Relaxed structures: SiGe

One point defect at a time was put into SiGe: Si vacancy (site 1 of 8); Si vacancy (site 2 of 8); Si vacancy (site 5 of 8). The perfect cell has 48 atoms. Its lattice was held, and the atoms relaxed.

SiGe (R3m), relaxed in r2SCAN:
{"group": "R3m", "cell": {"a": 3.925, "c": 76.858}, "sites": [["Ge", "3a", 0, 0, 0.0634], ["Ge", "3a", 0, 0, 0.3122], ["Ge", "3a", 0, 0, 0.4691], ["Ge", "3a", 0, 0, 0.5928], ["Ge", "3a", 0, 0, 0.6871], ["Ge", "3a", 0, 0, 0.719], ["Ge", "3a", 0, 0, 0.8441], ["Ge", "3a", 0, 0, 0.9373], ["Si", "3a", 0, 0, 0.0947], ["Si", "3a", 0, 0, 0.1878], ["Si", "3a", 0, 0, 0.2185], ["Si", "3a", 0, 0, 0.3434], ["Si", "3a", 0, 0, 0.4378], ["Si", "3a", 0, 0, 0.5616], ["Si", "3a", 0, 0, 0.8129], ["Si", "3a", 0, 0, 0.9684]]}

SiGe (R3m), relaxed in PBEsol:
{"group": "R3m", "cell": {"a": 3.921, "c": 76.764}, "sites": [["Ge", "3a", 0, 0, 0.0635], ["Ge", "3a", 0, 0, 0.3122], ["Ge", "3a", 0, 0, 0.4691], ["Ge", "3a", 0, 0, 0.5928], ["Ge", "3a", 0, 0, 0.6871], ["Ge", "3a", 0, 0, 0.719], ["Ge", "3a", 0, 0, 0.8441], ["Ge", "3a", 0, 0, 0.9373], ["Si", "3a", 0, 0, 0.0948], ["Si", "3a", 0, 0, 0.1879], ["Si", "3a", 0, 0, 0.2185], ["Si", "3a", 0, 0, 0.3434], ["Si", "3a", 0, 0, 0.4378], ["Si", "3a", 0, 0, 0.5615], ["Si", "3a", 0, 0, 0.8129], ["Si", "3a", 0, 0, 0.9684]]}

A neutral Si vacancy (site 1 of 8) in SiGe (R3m), 48-atom cell, relaxed in r2SCAN:
47
Lattice="0 6.7977 0 5.887 -3.3989 0 -1.9623 -1.133 -25.6195" pbc="T T T"
Ge -0.001 -0.001 -23.82
Ge 3.922 -0.005 -23.823
Ge 1.957 3.399 -23.823
Si 1.96 -1.135 -23.064
Si -0.003 2.265 -23.064
Ge 3.919 2.263 -22.8
Ge 1.964 -1.133 -20.675
Ge 0.001 2.267 -20.675
Ge 3.928 -2.589 -20.059
Ge 2.251 1.3 -20.067
Ge -0.278 4.696 -20.059
Si 3.927 -2.302 -17.611
Si 1.997 1.153 -17.615
Si -0.03 4.552 -17.611
Si 0.015 0.008 -16.842
Si 3.927 -0.012 -16.842
Si 1.953 3.406 -16.842
Si 0.012 0.007 -14.466
Si 3.925 -0.011 -14.467
Si 1.953 3.405 -14.467
Ge 3.925 2.266 -13.666
Ge 1.963 -1.133 -13.638
Ge 0.001 2.267 -13.638
Si 1.963 -1.133 -11.223
Si 0 2.267 -11.223
Si 3.924 2.266 -11.238
Ge 3.925 -2.268 -10.411
Ge 1.964 1.134 -10.412
Ge -0.002 4.534 -10.411
Si 3.925 -2.268 -7.983
Si 1.963 1.133 -7.983
Si -0.001 4.533 -7.983
Si 0 0 -7.21
Si 3.924 -0.001 -7.219
Si 1.961 3.399 -7.219
Ge 0 0 -4.784
Ge 3.924 -0.001 -4.799
Ge 1.961 3.399 -4.799
Ge 1.967 -1.137 -3.913
Ge -0.001 2.271 -3.913
Ge 3.918 2.262 -3.913
Ge 1.971 -1.14 -1.438
Ge -0.002 2.276 -1.438
Ge 3.913 2.259 -1.438
Si 3.943 -2.279 -0.626
Si 1.94 1.12 -0.625
Si -0.002 4.555 -0.626

A neutral Si vacancy (site 1 of 8) in SiGe (R3m), 48-atom cell, relaxed in PBEsol:
47
Lattice="0 6.7916 0 5.8817 -3.3958 0 -1.9606 -1.1319 -25.5881" pbc="T T T"
Ge -0.015 -0.009 -23.755
Ge 3.919 0.013 -23.758
Ge 1.971 3.388 -23.758
Si 1.959 -1.133 -23.009
Si -0.002 2.263 -23.009
Ge 3.918 2.262 -22.654
Ge 1.961 -1.132 -20.613
Ge 0.001 2.264 -20.613
Ge 3.922 -2.662 -20.071
Ge 2.311 1.334 -20.077
Ge -0.345 4.728 -20.071
Si 3.923 -2.303 -17.617
Si 1.998 1.154 -17.62
Si -0.033 4.549 -17.617
Si 0.017 0.01 -16.851
Si 3.923 -0.016 -16.851
Si 1.948 3.405 -16.851
Si 0.014 0.008 -14.475
Si 3.922 -0.014 -14.476
Si 1.949 3.404 -14.476
Ge 3.922 2.264 -13.677
Ge 1.962 -1.132 -13.641
Ge 0.001 2.265 -13.641
Si 1.962 -1.132 -11.225
Si 0 2.265 -11.225
Si 3.921 2.264 -11.246
Ge 3.922 -2.267 -10.411
Ge 1.963 1.133 -10.412
Ge -0.002 4.531 -10.411
Si 3.922 -2.266 -7.981
Si 1.961 1.132 -7.981
Si -0.002 4.53 -7.981
Si 0.001 0 -7.205
Si 3.921 -0.001 -7.217
Si 1.959 3.396 -7.217
Ge 0 0 -4.776
Ge 3.92 -0.001 -4.796
Ge 1.959 3.396 -4.796
Ge 1.966 -1.137 -3.892
Ge -0.001 2.271 -3.892
Ge 3.913 2.259 -3.893
Ge 1.972 -1.141 -1.415
Ge -0.002 2.278 -1.415
Ge 3.906 2.255 -1.416
Si 3.944 -2.279 -0.593
Si 1.934 1.116 -0.592
Si -0.002 4.555 -0.593

A neutral Si vacancy (site 2 of 8) in SiGe (R3m), 48-atom cell, relaxed in r2SCAN:
47
Lattice="0 6.7977 0 5.887 -3.3989 0 -1.9623 -1.133 -25.6195" pbc="T T T"
Ge 0 0 -23.905
Ge 3.926 0.001 -23.886
Ge 1.962 3.399 -23.905
Si 1.956 -1.137 -23.079
Si 0.007 2.262 -23.078
Si 3.925 2.274 -23.078
Ge 1.949 -1.141 -20.667
Ge 0.014 2.258 -20.666
Ge 3.925 2.282 -20.666
Ge 3.925 -2.235 -19.782
Ge 1.989 1.117 -19.782
Ge -0.027 4.516 -19.783
Si 3.925 -2.226 -17.356
Si 1.997 1.113 -17.356
Si -0.034 4.512 -17.357
Si 0.001 0 -16.692
Si 1.963 3.399 -16.692
Si 3.926 0.001 -16.411
Si 0 -0.001 -14.36
Si 1.962 3.4 -14.36
Ge 2.131 -1.036 -13.754
Ge 3.923 2.076 -13.753
Ge -0.165 2.36 -13.753
Si 1.993 -1.115 -11.324
Si 3.924 2.229 -11.323
Si -0.032 2.284 -11.323
Ge 3.924 -2.277 -10.493
Ge 1.953 1.138 -10.493
Ge 0.009 4.537 -10.492
Si 3.924 -2.275 -8.06
Si 1.954 1.137 -8.06
Si 0.007 4.536 -8.059
Si 0 0 -7.287
Si 3.924 -0.001 -7.307
Si 1.962 3.398 -7.287
Ge 0 0.001 -4.866
Ge 3.924 -0.001 -4.878
Ge 1.963 3.398 -4.866
Ge 1.963 -1.133 -3.989
Ge -0.002 2.268 -3.989
Ge 3.925 2.263 -3.989
Ge 1.962 -1.133 -1.516
Ge -0.001 2.268 -1.517
Ge 3.926 2.264 -1.517
Si 3.925 -2.266 -0.705
Si 1.962 1.133 -0.705
Si 0.001 4.532 -0.693

A neutral Si vacancy (site 2 of 8) in SiGe (R3m), 48-atom cell, relaxed in PBEsol:
47
Lattice="0 6.7916 0 5.8817 -3.3958 0 -1.9606 -1.1319 -25.5881" pbc="T T T"
Ge 0 0 -23.867
Ge 1.961 3.395 -23.867
Ge 3.922 0.001 -23.84
Si 1.952 -1.137 -23.032
Si 0.009 2.259 -23.03
Si 3.921 2.275 -23.03
Ge 1.942 -1.143 -20.616
Ge 0.019 2.253 -20.615
Ge 3.921 2.286 -20.615
Ge 3.921 -2.224 -19.717
Ge 1.995 1.112 -19.717
Ge -0.034 4.508 -19.718
Si 3.922 -2.205 -17.289
Si 2.012 1.103 -17.289
Si -0.051 4.498 -17.289
Si 0.001 0 -16.654
Si 1.961 3.396 -16.654
Si 3.922 0 -16.25
Si 0 -0.001 -14.323
Si 1.96 3.397 -14.323
Ge 2.197 -0.995 -13.791
Ge 3.92 1.995 -13.79
Ge -0.234 2.397 -13.79
Si 1.997 -1.111 -11.352
Si 3.921 2.22 -11.351
Si -0.038 2.285 -11.351
Ge 3.921 -2.279 -10.515
Ge 1.947 1.139 -10.515
Ge 0.013 4.535 -10.515
Si 3.921 -2.276 -8.08
Si 1.95 1.138 -8.08
Si 0.011 4.534 -8.078
Si 0 0.001 -7.302
Si 3.92 -0.001 -7.333
Si 1.961 3.395 -7.302
Ge 0 0.001 -4.879
Ge 3.92 -0.001 -4.899
Ge 1.961 3.395 -4.879
Ge 1.962 -1.131 -3.994
Ge -0.003 2.267 -3.994
Ge 3.922 2.259 -3.994
Ge 1.96 -1.132 -1.517
Ge -0.001 2.267 -1.517
Ge 3.923 2.261 -1.517
Si 3.921 -2.265 -0.7
Si 1.96 1.133 -0.7
Si 0.001 4.528 -0.683

A neutral Si vacancy (site 5 of 8) in SiGe (R3m), 48-atom cell, relaxed in r2SCAN:
47
Lattice="0 6.7977 0 5.887 -3.3989 0 -1.9623 -1.133 -25.6195" pbc="T T T"
Ge 0 0 -23.988
Ge 3.924 0.002 -23.988
Ge 1.964 3.397 -23.988
Si 1.962 -1.133 -23.176
Si 0 2.266 -23.176
Si 3.925 2.266 -23.165
Ge 1.963 -1.133 -20.769
Ge 0 2.266 -20.769
Ge 3.926 2.266 -20.751
Ge 3.925 -2.258 -19.887
Ge 1.956 1.129 -19.887
Ge 0.007 4.528 -19.887
Si 3.925 -2.254 -17.467
Si 1.954 1.128 -17.468
Si 0.01 4.526 -17.467
Si -0.021 -0.012 -16.705
Si 3.925 0.025 -16.704
Si 1.985 3.387 -16.704
Si -0.025 -0.014 -14.329
Si 3.926 0.031 -14.328
Si 1.989 3.384 -14.328
Ge 1.963 -1.132 -13.598
Ge 0.001 2.266 -13.598
Ge 3.926 2.267 -13.37
Si 1.961 -1.131 -11.217
Si 0.001 2.264 -11.217
Ge 3.923 -2.436 -10.579
Ge 2.116 1.222 -10.58
Ge -0.148 4.615 -10.579
Si 3.923 -2.297 -8.14
Si 1.987 1.147 -8.141
Si -0.028 4.546 -8.14
Si 0.007 0.004 -7.371
Si 3.923 -0.01 -7.371
Si 1.953 3.402 -7.371
Ge 0.007 0.004 -4.948
Ge 3.924 -0.01 -4.948
Ge 1.954 3.403 -4.948
Ge 1.962 -1.134 -4.063
Ge -0.001 2.266 -4.063
Ge 3.923 2.265 -4.084
Ge 1.962 -1.134 -1.595
Ge -0.001 2.266 -1.595
Ge 3.923 2.265 -1.607
Si 3.925 -2.269 -0.788
Si 1.963 1.133 -0.788
Si -0.002 4.534 -0.788

A neutral Si vacancy (site 5 of 8) in SiGe (R3m), 48-atom cell, relaxed in PBEsol:
47
Lattice="0 6.7916 0 5.8817 -3.3958 0 -1.9606 -1.1319 -25.5881" pbc="T T T"
Ge -0.001 0 -23.957
Ge 3.92 0.003 -23.958
Ge 1.963 3.393 -23.958
Si 1.961 -1.133 -23.139
Si -0.001 2.264 -23.139
Si 3.922 2.264 -23.124
Ge 1.961 -1.132 -20.73
Ge 0 2.264 -20.73
Ge 3.922 2.265 -20.706
Ge 3.921 -2.254 -19.833
Ge 1.952 1.127 -19.834
Ge 0.009 4.523 -19.833
Si 3.921 -2.248 -17.411
Si 1.947 1.124 -17.411
Si 0.014 4.52 -17.411
Si -0.027 -0.016 -16.647
Si 3.921 0.031 -16.646
Si 1.987 3.38 -16.646
Si -0.037 -0.021 -14.271
Si 3.922 0.043 -14.271
Si 1.998 3.375 -14.271
Ge 1.961 -1.131 -13.555
Ge 0.001 2.264 -13.555
Ge 3.921 2.264 -13.238
Si 1.96 -1.131 -11.17
Si 0.001 2.262 -11.17
Ge 3.919 -2.535 -10.63
Ge 2.202 1.271 -10.633
Ge -0.235 4.662 -10.63
Si 3.921 -2.301 -8.179
Si 1.993 1.15 -8.181
Si -0.033 4.546 -8.179
Si 0.013 0.007 -7.41
Si 3.92 -0.015 -7.41
Si 1.947 3.403 -7.41
Ge 0.011 0.006 -4.984
Ge 3.921 -0.013 -4.985
Ge 1.949 3.402 -4.985
Ge 1.961 -1.133 -4.077
Ge -0.001 2.264 -4.077
Ge 3.92 2.263 -4.107
Ge 1.961 -1.133 -1.607
Ge -0.001 2.265 -1.607
Ge 3.92 2.263 -1.625
Si 3.922 -2.268 -0.791
Si 1.961 1.132 -0.792
Si -0.003 4.53 -0.791
